Relaxed structures: GeSi7

Biaxial strain was applied to GeSi7 in the (001) plane. Positive strain is tensile. The atoms and the rest of the lattice relaxed, so that the only stress is the imposed one.

GeSi7 (I-42m), -0.5% biaxial strain in the (001) plane, relaxed in PBE (GPAW):
{"group": "I-42m", "cell": {"a": 5.481, "c": 11.056}, "sites": [["Ge", "2a", 0, 0, 0], ["Si", "2b", 0, 0, 0.5], ["Si", "4d", 0, 0.5, 0.25], ["Si", "8i", 0.2456, 0.2456, 0.6266]]}

GeSi7 (I-42m), -1% biaxial strain in the (001) plane, relaxed in PBE (GPAW):
{"group": "I-42m", "cell": {"a": 5.453, "c": 11.097}, "sites": [["Ge", "2a", 0, 0, 0], ["Si", "2b", 0, 0, 0.5], ["Si", "4d", 0, 0.5, 0.25], ["Si", "8i", 0.2456, 0.2456, 0.6266]]}

GeSi7 (I-42m), -1.5% biaxial strain in the (001) plane, relaxed in PBE (GPAW):
{"group": "I-42m", "cell": {"a": 5.426, "c": 11.138}, "sites": [["Ge", "2a", 0, 0, 0], ["Si", "2b", 0, 0, 0.5], ["Si", "4d", 0, 0.5, 0.25], ["Si", "8i", 0.2456, 0.2456, 0.6266]]}

GeSi7 (I-42m), -1.5% biaxial strain in the (001) plane, other dimensions held, relaxed in PBE (GPAW):
{"group": "I-42m", "cell": {"a": 5.426, "c": 11.016}, "sites": [["Ge", "2a", 0, 0, 0], ["Si", "2b", 0, 0, 0.5], ["Si", "4d", 0, 0.5, 0.25], ["Si", "8i", 0.2457, 0.2457, 0.6266]]}
